Relaxed structures from a DFT study of Li on C's site in C (Fd-3m); neutral

They can include metastable forms, forms that only their symmetry keeps from distorting, and reference structures, such as a clean host or a free molecule. Many lattices were held, and may come from another functional.

A supercell with the defect (63 C and 1 Li atoms, net moment 3 μB), relaxed in r2SCAN:
64
Lattice="0 0 7.1222 0 -7.1222 0 7.1222 0 0" pbc="T T T"
C 4.007 -6.68 0.443
C 2.234 -4.891 0.433
C 5.773 -4.888 0.45
C 0.444 -3.117 0.443
C 4.008 -3.116 0.442
C 2.236 -1.351 0.45
C 5.786 -1.339 0.432
Li 0.517 -6.606 0.516
C 3.115 -5.794 1.329
C 1.33 -4.009 1.329
C 4.88 -3.992 1.333
C 3.132 -2.244 1.333
C 6.678 -2.227 1.33
C 4.898 -0.446 1.33
C 6.526 -5.651 1.471
C 1.473 -0.599 1.471
C 2.234 -6.689 2.232
C 5.773 -6.673 2.234
C 0.435 -4.891 2.232
C 4 -4.899 2.224
C 2.225 -3.124 2.224
C 5.786 -3.112 2.224
C 0.451 -1.351 2.234
C 4.012 -1.338 2.224
C 1.33 -5.794 3.113
C 4.88 -5.789 3.13
C 3.114 -4.01 3.112
C 6.675 -3.993 3.13
C 1.335 -2.245 3.13
C 4.899 -2.225 3.114
C 3.131 -0.449 3.13
C 6.68 -0.444 3.114
C 0.444 -6.68 4.005
C 4.008 -6.68 4.006
C 2.225 -4.899 3.998
C 5.786 -4.898 4.01
C 0.444 -3.116 4.006
C 4.007 -3.118 4.005
C 2.226 -1.338 4.01
C 5.788 -1.336 4.003
C 3.132 -5.789 4.878
C 6.678 -5.792 4.896
C 1.335 -3.992 4.878
C 4.899 -4.008 4.897
C 3.116 -2.225 4.897
C 6.68 -2.236 4.887
C 1.332 -0.446 4.896
C 4.888 -0.444 4.887
C 2.236 -6.673 5.771
C 5.786 -6.69 5.784
C 0.451 -4.888 5.771
C 4.012 -4.898 5.784
C 2.226 -3.112 5.784
C 5.788 -3.119 5.786
C 0.434 -1.339 5.784
C 4.005 -1.336 5.786
C 1.473 -5.651 6.524
C 6.593 -0.531 6.592
C 4.898 -5.792 6.676
C 3.131 -3.993 6.673
C 6.68 -4.008 6.678
C 1.332 -2.227 6.676
C 4.888 -2.236 6.678
C 3.116 -0.444 6.678

A supercell with the defect (215 C and 1 Li atoms, net moment 3 μB), relaxed in r2SCAN:
216
Lattice="0 0 10.6834 0 -10.6834 0 10.6834 0 0" pbc="T T T"
C 4.008 -10.239 0.444
C 7.567 -10.238 0.445
C 2.236 -8.452 0.434
C 5.787 -8.457 0.445
C 0.446 -6.676 0.445
C 4.015 -6.67 0.444
C 7.557 -6.666 0.446
C 2.228 -4.897 0.445
C 5.787 -4.896 0.445
C 9.348 -4.896 0.445
C 0.447 -3.117 0.444
C 4.017 -3.126 0.445
C 7.561 -3.124 0.444
C 5.788 -1.337 0.445
C 9.343 -1.345 0.434
Li 0.386 -10.178 0.505
C 9.331 -8.44 0.453
C 2.239 -1.348 0.453
C 3.118 -9.351 1.332
C 6.675 -9.347 1.337
C 1.333 -7.566 1.331
C 4.898 -7.566 1.335
C 8.432 -7.541 1.34
C 3.118 -5.786 1.335
C 6.672 -5.781 1.336
C 10.238 -5.784 1.337
C 1.337 -4.008 1.336
C 4.901 -4.01 1.335
C 8.457 -4.007 1.335
C 3.137 -2.246 1.334
C 6.677 -2.227 1.335
C 10.242 -2.227 1.332
C 4.899 -0.446 1.336
C 8.457 -0.442 1.331
C 1.459 -0.568 1.445
C 10.07 -9.179 1.505
C 2.236 -10.249 2.231
C 5.787 -10.239 2.226
C 9.331 -10.23 2.244
C 4.006 -8.459 2.224
C 7.557 -8.452 2.231
C 0.438 -8.44 2.244
C 2.225 -6.679 2.224
C 5.785 -6.675 2.227
C 9.343 -6.666 2.231
C 0.446 -4.896 2.226
C 4.008 -4.898 2.226
C 7.566 -4.894 2.227
C 2.231 -3.123 2.228
C 5.789 -3.117 2.226
C 9.35 -3.115 2.224
C 0.457 -1.345 2.231
C 4.014 -1.34 2.228
C 7.57 -1.334 2.224
C 1.333 -9.352 3.117
C 4.898 -9.348 3.117
C 8.432 -9.343 3.142
C 3.115 -7.569 3.114
C 6.672 -7.564 3.12
C 10.234 -7.541 3.142
C 1.336 -5.785 3.117
C 4.896 -5.787 3.117
C 8.455 -5.781 3.12
C 3.119 -4.01 3.118
C 6.678 -4.005 3.117
C 10.239 -4.007 3.117
C 1.338 -2.244 3.133
C 4.901 -2.228 3.118
C 8.46 -2.224 3.114
C 3.135 -0.447 3.133
C 6.676 -0.445 3.117
C 10.243 -0.442 3.117
C 0.446 -10.238 4.007
C 4.015 -10.239 4.014
C 7.557 -10.238 4.017
C 2.225 -8.459 4.005
C 5.785 -8.456 4.008
C 9.343 -8.452 4.017
C 0.445 -6.666 4.017
C 4.006 -6.678 4.006
C 7.566 -6.675 4.008
C 2.228 -4.898 4.007
C 5.787 -4.896 4.007
C 9.348 -4.894 4.008
C 0.447 -3.124 4.014
C 4.008 -3.117 4.007
C 7.569 -3.115 4.006
C 2.23 -1.339 4.011
C 5.789 -1.337 4.007
C 9.35 -1.334 4.005
C 3.118 -9.348 4.897
C 6.672 -9.347 4.902
C 10.238 -9.347 4.9
C 1.336 -7.566 4.898
C 4.896 -7.567 4.896
C 8.455 -7.564 4.903
C 3.117 -5.787 4.896
C 6.677 -5.786 4.898
C 10.238 -5.781 4.902
C 1.337 -4.01 4.9
C 4.898 -4.007 4.897
C 8.458 -4.005 4.896
C 3.119 -2.228 4.899
C 6.678 -2.226 4.896
C 10.239 -2.227 4.897
C 1.337 -0.446 4.898
C 4.901 -0.446 4.9
C 8.457 -0.445 4.898
C 2.228 -10.239 5.786
C 5.787 -10.238 5.787
C 9.348 -10.239 5.787
C 0.446 -8.457 5.787
C 4.008 -8.457 5.785
C 7.566 -8.456 5.789
C 2.228 -6.676 5.785
C 5.787 -6.677 5.787
C 9.348 -6.675 5.789
C 0.446 -4.896 5.787
C 4.008 -4.897 5.787
C 7.568 -4.896 5.787
C 2.228 -3.118 5.787
C 5.788 -3.117 5.787
C 9.348 -3.117 5.785
C 0.446 -1.337 5.786
C 4.009 -1.337 5.787
C 7.567 -1.337 5.785
C 1.337 -9.348 6.675
C 4.901 -9.348 6.673
C 8.457 -9.348 6.677
C 3.119 -7.566 6.674
C 6.678 -7.567 6.678
C 10.239 -7.566 6.677
C 1.337 -5.783 6.673
C 4.898 -5.786 6.677
C 8.458 -5.787 6.678
C 3.118 -4.006 6.677
C 6.677 -4.007 6.677
C 10.239 -4.01 6.673
C 1.337 -2.228 6.675
C 4.897 -2.227 6.677
C 8.457 -2.228 6.674
C 3.119 -0.446 6.675
C 6.674 -0.446 6.673
C 10.239 -0.446 6.675
C 0.447 -10.239 7.566
C 4.017 -10.238 7.558
C 7.561 -10.239 7.559
C 2.231 -8.456 7.561
C 5.789 -8.457 7.566
C 9.35 -8.459 7.569
C 0.447 -6.67 7.559
C 4.008 -6.677 7.566
C 7.569 -6.678 7.568
C 2.228 -4.896 7.566
C 5.788 -4.897 7.567
C 9.348 -4.898 7.566
C 0.446 -3.126 7.558
C 4.007 -3.116 7.567
C 7.568 -3.117 7.566
C 2.226 -1.335 7.567
C 5.787 -1.337 7.566
C 9.347 -1.34 7.561
C 3.137 -9.349 8.437
C 1.338 -7.55 8.439
C 10.24 -2.246 8.437
C 8.441 -0.447 8.439
C 10.242 -9.351 8.456
C 6.677 -9.348 8.457
C 4.901 -7.566 8.455
C 8.46 -7.569 8.459
C 3.119 -5.784 8.455
C 6.678 -5.787 8.457
C 10.239 -5.786 8.457
C 1.337 -4.008 8.456
C 4.897 -4.006 8.457
C 8.457 -4.01 8.455
C 3.116 -2.225 8.458
C 6.675 -2.228 8.455
C 1.335 -0.444 8.455
C 4.899 -0.446 8.456
C 2.239 -10.23 9.335
C 5.788 -10.239 9.347
C 9.343 -10.249 9.338
C 0.457 -8.452 9.338
C 4.014 -8.456 9.344
C 7.57 -8.459 9.349
C 2.23 -6.672 9.344
C 5.789 -6.676 9.346
C 9.35 -6.679 9.349
C 0.446 -4.897 9.347
C 4.009 -4.896 9.346
C 7.567 -4.898 9.346
C 2.226 -3.116 9.348
C 5.787 -3.118 9.346
C 9.347 -3.123 9.344
C 0.438 -1.348 9.335
C 4.007 -1.335 9.348
C 7.563 -1.339 9.344
C 1.459 -9.239 10.116
C 10.13 -0.567 10.116
C 8.457 -9.352 10.241
C 4.899 -9.348 10.237
C 3.135 -7.55 10.236
C 6.676 -7.566 10.238
C 10.243 -7.566 10.241
C 1.337 -5.786 10.237
C 4.901 -5.783 10.237
C 8.457 -5.785 10.238
C 3.119 -4.008 10.238
C 6.674 -4.01 10.237
C 10.239 -4.008 10.237
C 1.335 -2.228 10.239
C 4.899 -2.228 10.238
C 8.441 -2.244 10.236
C 3.119 -0.444 10.239
C 6.677 -0.446 10.237

A supercell with the defect (63 C and 1 Li atoms, net moment 3 μB), relaxed in HSE06 with r2SCAN's correction to the forces for the k-mesh:
64
Lattice="0 0 7.0868 0 -7.0868 0 7.0868 0 0" pbc="T T T"
Li 0.687 -6.816 0.271
C 3.983 -6.637 0.449
C 2.225 -4.844 0.445
C 0.436 -3.097 0.449
C 3.988 -3.1 0.45
C 5.733 -1.335 0.446
C 5.762 -4.878 0.456
C 2.22 -1.336 0.461
C 3.095 -5.755 1.332
C 1.32 -3.981 1.335
C 4.867 -3.982 1.328
C 3.113 -2.227 1.341
C 6.639 -2.21 1.333
C 4.866 -0.436 1.337
C 6.607 -5.731 1.356
C 1.473 -0.594 1.524
C 2.225 -6.641 2.243
C 5.762 -6.631 2.209
C 0.43 -4.88 2.207
C 3.986 -4.871 2.216
C 2.211 -3.103 2.222
C 5.757 -3.101 2.216
C 0.438 -1.342 2.244
C 3.988 -1.326 2.223
C 1.32 -5.752 3.105
C 4.867 -5.759 3.105
C 3.098 -3.983 3.103
C 6.644 -3.982 3.104
C 1.322 -2.228 3.128
C 4.87 -2.211 3.105
C 3.113 -0.437 3.128
C 6.637 -0.435 3.107
C 0.436 -6.638 3.99
C 3.988 -6.637 3.987
C 2.211 -4.865 3.984
C 5.757 -4.871 3.986
C 0.436 -3.1 3.987
C 3.984 -3.097 3.99
C 2.21 -1.324 4
C 5.752 -1.324 3.988
C 6.639 -5.754 4.877
C 3.113 -5.746 4.86
C 1.322 -3.959 4.859
C 4.87 -3.982 4.876
C 3.093 -2.205 4.881
C 6.634 -2.221 4.866
C 1.316 -0.43 4.881
C 4.85 -0.434 4.864
C 0.438 -4.843 5.745
C 2.22 -6.626 5.751
C 5.733 -6.641 5.752
C 3.988 -4.864 5.761
C 2.21 -3.086 5.763
C 5.752 -3.099 5.763
C 0.425 -1.328 5.759
C 3.975 -1.322 5.764
C 1.473 -5.562 6.493
C 6.477 -0.555 6.532
C 4.866 -5.75 6.651
C 3.113 -3.959 6.65
C 6.637 -3.98 6.652
C 1.316 -2.206 6.657
C 4.85 -2.223 6.653
C 3.093 -0.429 6.658

A supercell with the defect (63 C and 1 Li atoms, net moment 3 μB), relaxed in PBEsol with r2SCAN's correction to the forces for the k-mesh:
64
Lattice="0 0 7.1099 0 -7.1099 0 7.1099 0 0" pbc="T T T"
Li 0.67 -6.821 0.288
C 2.231 -4.862 0.445
C 0.439 -3.107 0.45
C 5.754 -1.338 0.445
C 3.996 -6.66 0.45
C 5.781 -4.894 0.456
C 4.001 -3.11 0.451
C 2.225 -1.338 0.463
C 3.106 -5.774 1.336
C 1.325 -3.994 1.338
C 4.883 -3.994 1.332
C 3.123 -2.234 1.345
C 6.661 -2.217 1.337
C 4.882 -0.438 1.34
C 6.618 -5.738 1.372
C 1.476 -0.595 1.526
C 2.231 -6.665 2.248
C 5.781 -6.654 2.216
C 0.433 -4.896 2.214
C 3.999 -4.888 2.222
C 2.219 -3.113 2.229
C 5.776 -3.111 2.223
C 0.442 -1.345 2.249
C 4.002 -1.33 2.229
C 1.325 -5.772 3.115
C 4.883 -5.778 3.116
C 3.108 -3.997 3.113
C 6.666 -3.995 3.115
C 1.328 -2.236 3.138
C 4.887 -2.219 3.115
C 3.124 -0.44 3.138
C 6.66 -0.437 3.117
C 0.439 -6.66 4.003
C 4.001 -6.659 4
C 2.219 -4.881 3.997
C 5.776 -4.887 3.999
C 0.437 -3.11 4
C 3.997 -3.107 4.003
C 2.217 -1.328 4.013
C 5.771 -1.329 4
C 3.123 -5.765 4.876
C 6.661 -5.773 4.893
C 1.328 -3.972 4.874
C 4.887 -3.995 4.891
C 3.104 -2.213 4.897
C 6.657 -2.229 4.881
C 1.321 -0.432 4.897
C 4.866 -0.437 4.879
C 5.754 -6.665 5.772
C 2.225 -6.647 5.772
C 0.442 -4.861 5.765
C 4.002 -4.88 5.779
C 2.217 -3.097 5.782
C 5.771 -3.11 5.781
C 0.426 -1.33 5.78
C 3.989 -1.327 5.783
C 1.476 -5.584 6.515
C 6.501 -0.557 6.553
C 4.882 -5.77 6.672
C 3.124 -3.972 6.67
C 6.66 -3.993 6.673
C 1.321 -2.213 6.678
C 4.866 -2.231 6.673
C 3.103 -0.431 6.679
